Relaxed structures: NbOI2

Sheets with different numbers of (100) layers were taken from layered NbOI2, stacked as in the bulk. Indices refer to the conventional cell of the ordered crystal (C2). Each sheet stands free in vacuum, and its atoms and in-plane lattice relaxed.

A sheet of NbOI2 (C2), 1 layer, relaxed in PBE+D3(BJ) (VASP):
8
Lattice="3.8875 0 0 0 7.4904 0 0 0 17.5672" pbc="T T F"
I 3.881 0 6.484
I 0.01 3.745 6.896
O 1.925 1.598 8.784
Nb 3.783 1.561 8.784
O 1.925 5.892 8.784
Nb 3.783 5.929 8.784
I 0.01 3.745 10.671
I 3.881 0 11.083

A sheet of NbOI2 (C2), 2 layers, relaxed in PBE+D3(BJ) (VASP):
16
Lattice="3.8859 0 0 0 7.4972 0 0 0 24.8576" pbc="T T F"
I 3.876 0.002 6.465
I 0.01 3.743 6.876
O 1.924 1.602 8.775
Nb 3.786 1.56 8.767
O 1.923 5.89 8.761
Nb 3.784 5.93 8.758
I 0.007 3.753 10.654
I 3.882 7.48 11.051
I 1.939 2.031 13.807
I 1.95 5.759 14.203
O 3.867 0.412 16.083
Nb 1.843 0.454 16.09
Nb 1.841 3.581 16.1
O 3.866 3.622 16.097
I 1.953 5.768 17.982
I 1.933 2.012 18.392
